Relaxed structures: MgScPtCu

In MgScPtCu, every Cu atom was replaced by Zn, Rh or Au. Each began in the structure of MgScPtCu, and the atoms and the lattice relaxed within its symmetry.

MgScPtCu (F-43m), relaxed in optPBE-vdW (VASP):
{"group": "F-43m", "cell": {"a": 6.455}, "sites": [["Cu", "4d", 0.25, 0.25, 0.75], ["Mg", "4b", 0, 0, 0.5], ["Pt", "4c", 0.25, 0.25, 0.25], ["Sc", "4a", 0, 0, 0]]}

MgScPtCu (F-43m), relaxed in HISS (our DFT code):
{"group": "F-43m", "cell": {"a": 6.419}, "sites": [["Cu", "4d", 0.25, 0.25, 0.75], ["Mg", "4b", 0, 0, 0.5], ["Pt", "4c", 0.25, 0.25, 0.25], ["Sc", "4a", 0, 0, 0]]}

MgScPtZn (F-43m), relaxed in PBEsol (our DFT code):
{"group": "F-43m", "cell": {"a": 6.436}, "sites": [["Mg", "4b", 0, 0, 0.5], ["Pt", "4c", 0.25, 0.25, 0.25], ["Sc", "4a", 0, 0, 0], ["Zn", "4d", 0.25, 0.25, 0.75]]}

MgScPtZn (F-43m), relaxed in LDA (VASP):
{"group": "F-43m", "cell": {"a": 6.372}, "sites": [["Mg", "4b", 0, 0, 0.5], ["Pt", "4c", 0.25, 0.25, 0.25], ["Sc", "4a", 0, 0, 0], ["Zn", "4d", 0.25, 0.25, 0.75]]}

MgScPtZn (F-43m), relaxed in optPBE-vdW (VASP):
{"group": "F-43m", "cell": {"a": 6.534}, "sites": [["Mg", "4b", 0, 0, 0.5], ["Pt", "4c", 0.25, 0.25, 0.25], ["Sc", "4a", 0, 0, 0], ["Zn", "4d", 0.25, 0.25, 0.75]]}

MgScPtZn (F-43m), relaxed in r2SCAN+rVV10 (VASP):
{"group": "F-43m", "cell": {"a": 6.456}, "sites": [["Mg", "4b", 0, 0, 0.5], ["Pt", "4c", 0.25, 0.25, 0.25], ["Sc", "4a", 0, 0, 0], ["Zn", "4d", 0.25, 0.25, 0.75]]}

MgScPtZn (F-43m), relaxed in HSE06 (our DFT code):
{"group": "F-43m", "cell": {"a": 6.497}, "sites": [["Mg", "4b", 0, 0, 0.5], ["Pt", "4c", 0.25, 0.25, 0.25], ["Sc", "4a", 0, 0, 0], ["Zn", "4d", 0.25, 0.25, 0.75]]}

MgScPtZn (F-43m), relaxed in HISS (our DFT code):
{"group": "F-43m", "cell": {"a": 6.487}, "sites": [["Mg", "4b", 0, 0, 0.5], ["Pt", "4c", 0.25, 0.25, 0.25], ["Sc", "4a", 0, 0, 0], ["Zn", "4d", 0.25, 0.25, 0.75]]}

MgScPtRh (F-43m), relaxed in optPBE-vdW (VASP):
{"group": "F-43m", "cell": {"a": 6.41}, "sites": [["Mg", "4b", 0, 0, 0.5], ["Pt", "4c", 0.25, 0.25, 0.25], ["Rh", "4d", 0.25, 0.25, 0.75], ["Sc", "4a", 0, 0, 0]]}

MgScPtRh (F-43m), relaxed in r2SCAN+rVV10 (VASP):
{"group": "F-43m", "cell": {"a": 6.337}, "sites": [["Mg", "4b", 0, 0, 0.5], ["Pt", "4c", 0.25, 0.25, 0.25], ["Rh", "4d", 0.25, 0.25, 0.75], ["Sc", "4a", 0, 0, 0]]}

MgScPtRh (F-43m), relaxed in HISS (our DFT code):
{"group": "F-43m", "cell": {"a": 6.326}, "sites": [["Mg", "4b", 0, 0, 0.5], ["Pt", "4c", 0.25, 0.25, 0.25], ["Rh", "4d", 0.25, 0.25, 0.75], ["Sc", "4a", 0, 0, 0]]}

MgScPtAu (F-43m), relaxed in optPBE-vdW (VASP):
{"group": "F-43m", "cell": {"a": 6.601}, "sites": [["Au", "4d", 0.25, 0.25, 0.75], ["Mg", "4b", 0, 0, 0.5], ["Pt", "4c", 0.25, 0.25, 0.25], ["Sc", "4a", 0, 0, 0]]}

MgScPtAu (F-43m), relaxed in r2SCAN+rVV10 (VASP):
{"group": "F-43m", "cell": {"a": 6.522}, "sites": [["Au", "4d", 0.25, 0.25, 0.75], ["Mg", "4b", 0, 0, 0.5], ["Pt", "4c", 0.25, 0.25, 0.25], ["Sc", "4a", 0, 0, 0]]}

MgScPtAu (F-43m), relaxed in HISS (our DFT code):
{"group": "F-43m", "cell": {"a": 6.552}, "sites": [["Au", "4d", 0.25, 0.25, 0.75], ["Mg", "4b", 0, 0, 0.5], ["Pt", "4c", 0.25, 0.25, 0.25], ["Sc", "4a", 0, 0, 0]]}

MgScPtAu (F-43m), held on the lattice of MgScPtCu, relaxed in optPBE-vdW (VASP):
{"group": "F-43m", "cell": {"a": 6.455}, "sites": [["Au", "4d", 0.25, 0.25, 0.75], ["Mg", "4b", 0, 0, 0.5], ["Pt", "4c", 0.25, 0.25, 0.25], ["Sc", "4a", 0, 0, 0]]}

MgScPtAu (F-43m), held on the lattice of MgScPtCu, relaxed in r2SCAN+rVV10 (VASP):
{"group": "F-43m", "cell": {"a": 6.376}, "sites": [["Au", "4d", 0.25, 0.25, 0.75], ["Mg", "4b", 0, 0, 0.5], ["Pt", "4c", 0.25, 0.25, 0.25], ["Sc", "4a", 0, 0, 0]]}

MgScPtAu (F-43m), held on the lattice of MgScPtCu, relaxed in HSE06 (our DFT code):
{"group": "F-43m", "cell": {"a": 6.423}, "sites": [["Au", "4d", 0.25, 0.25, 0.75], ["Mg", "4b", 0, 0, 0.5], ["Pt", "4c", 0.25, 0.25, 0.25], ["Sc", "4a", 0, 0, 0]]}

MgScPtAu (F-43m), held on the lattice of MgScPtCu, relaxed in HISS (our DFT code):
{"group": "F-43m", "cell": {"a": 6.419}, "sites": [["Au", "4d", 0.25, 0.25, 0.75], ["Mg", "4b", 0, 0, 0.5], ["Pt", "4c", 0.25, 0.25, 0.25], ["Sc", "4a", 0, 0, 0]]}
